Relaxed structures: Ba2Se3

In Ba2Se3, a fraction x of the Se atoms was replaced by S. Every composition used one cell of 10 atoms with 6 of these sites, and the atoms and the lattice relaxed.

Ba2Se3 (Cmc21), relaxed in WC (GPAW):
{"group": "Cmc2_1", "cell": {"a": 8.515, "b": 8.851, "c": 8.43}, "sites": [["Ba", "8b", 0.2427, 0.1341, 0.999], ["Se", "4a", 0, 0.0996, 0.6877], ["Se", "4a", 0, 0.2744, 0.2479], ["Se", "4a", 0, 0.4414, 0.772]]}

Ba2Se3 (Cmc21), relaxed in r2SCAN+D4 (our DFT code):
{"group": "Cmc2_1", "cell": {"a": 8.564, "b": 9.097, "c": 8.473}, "sites": [["Ba", "8b", 0.2419, 0.1335, 0.0005], ["Se", "4a", 0, 0.0991, 0.6867], ["Se", "4a", 0, 0.2826, 0.2459], ["Se", "4a", 0, 0.4463, 0.7722]]}

Ba2Se3 (Cmc21), relaxed in MS1 (VASP):
{"group": "Cmc2_1", "cell": {"a": 8.634, "b": 9.218, "c": 8.526}, "sites": [["Ba", "8b", 0.2418, 0.1311, 0.0006], ["Se", "4a", 0, 0.1018, 0.6889], ["Se", "4a", 0, 0.2806, 0.2465], ["Se", "4a", 0, 0.4511, 0.7691]]}

Ba2Se2S (Cmc21), relaxed in PBEsol (our DFT code):
{"group": "Cmc2_1", "cell": {"a": 8.32, "b": 8.808, "c": 8.263}, "sites": [["Ba", "8b", 0.2405, 0.1515, 0.0007], ["S", "4a", 0, 0.2919, 0.2493], ["Se", "4a", 0, 0.1002, 0.6842], ["Se", "4a", 0, 0.443, 0.7707]]}

Ba2SeS2 (Cmc21), relaxed in PBEsol (our DFT code):
{"group": "Cmc2_1", "cell": {"a": 8.239, "b": 8.63, "c": 8.142}, "sites": [["Ba", "8b", 0.2333, 0.143, 0.9987], ["S", "4a", 0, 0.1046, 0.6853], ["S", "4a", 0, 0.293, 0.2537], ["Se", "4a", 0, 0.4347, 0.7694]]}

Ba2SeS2 (Cmc21), relaxed in WC (GPAW):
{"group": "Cmc2_1", "cell": {"a": 8.275, "b": 8.655, "c": 8.166}, "sites": [["Ba", "8b", 0.2334, 0.1434, 0.9988], ["S", "4a", 0, 0.1042, 0.6853], ["S", "4a", 0, 0.2933, 0.2531], ["Se", "4a", 0, 0.4345, 0.7696]]}

Ba2SeS2 (Cmc21), relaxed in r2SCAN+D4 (our DFT code):
{"group": "Cmc2_1", "cell": {"a": 8.319, "b": 8.843, "c": 8.222}, "sites": [["Ba", "8b", 0.2334, 0.1441, 0.9995], ["S", "4a", 0, 0.0998, 0.6841], ["S", "4a", 0, 0.2977, 0.2514], ["Se", "4a", 0, 0.4408, 0.7713]]}

Ba2SeS2 (Cmc21), relaxed in MS1 (VASP):
{"group": "Cmc2_1", "cell": {"a": 8.389, "b": 8.974, "c": 8.257}, "sites": [["Ba", "8b", 0.2335, 0.1425, 0.9996], ["S", "4a", 0, 0.1035, 0.6868], ["S", "4a", 0, 0.2983, 0.2513], ["Se", "4a", 0, 0.443, 0.7684]]}

Ba4SeS5 (Cm), relaxed in PBEsol (our DFT code):
{"group": "Cm", "cell": {"a": 8.633, "b": 8.187, "c": 8.09, "beta": 90.34}, "sites": [["Ba", "4b", 0.1419, 0.2405, 0.996], ["Ba", "4b", 0.3633, 0.2659, 0.5018], ["S", "2a", 0.0466, 0.5, 0.7296], ["S", "2a", 0.1072, 0, 0.3128], ["S", "2a", 0.2043, 0.5, 0.253], ["S", "2a", 0.2983, 0, 0.7513], ["S", "2a", 0.4014, 0.5, 0.817], ["Se", "2a", 0.4316, 0, 0.2293]]}

Ba2S3 (Cmc21), relaxed in r2SCAN (our DFT code):
{"group": "Cmc2_1", "cell": {"a": 8.247, "b": 8.935, "c": 8.126}, "sites": [["Ba", "8b", 0.2411, 0.1346, 0.0048], ["S", "4a", 0, 0.1007, 0.6837], ["S", "4a", 0, 0.3037, 0.2401], ["S", "4a", 0, 0.4593, 0.7722]]}

Ba2S3 (Cmc21), relaxed in PBEsol (our DFT code):
{"group": "Cmc2_1", "cell": {"a": 8.134, "b": 8.633, "c": 8.039}, "sites": [["Ba", "8b", 0.2414, 0.1356, 0.0039], ["S", "4a", 0, 0.1019, 0.6841], ["S", "4a", 0, 0.3003, 0.2422], ["S", "4a", 0, 0.4519, 0.7717]]}

Ba2S3 (Cmc21), relaxed in WC (GPAW):
{"group": "Cmc2_1", "cell": {"a": 8.169, "b": 8.661, "c": 8.063}, "sites": [["Ba", "8b", 0.2413, 0.1362, 0.004], ["S", "4a", 0, 0.1019, 0.6841], ["S", "4a", 0, 0.301, 0.2418], ["S", "4a", 0, 0.4514, 0.7718]]}

Ba2S3 (Cmc21), relaxed in MS1 (VASP):
{"group": "Cmc2_1", "cell": {"a": 8.287, "b": 9.069, "c": 8.135}, "sites": [["Ba", "8b", 0.2406, 0.1316, 0.005], ["S", "4a", 0, 0.1024, 0.6855], ["S", "4a", 0, 0.2998, 0.2414], ["S", "4a", 0, 0.467, 0.7689]]}
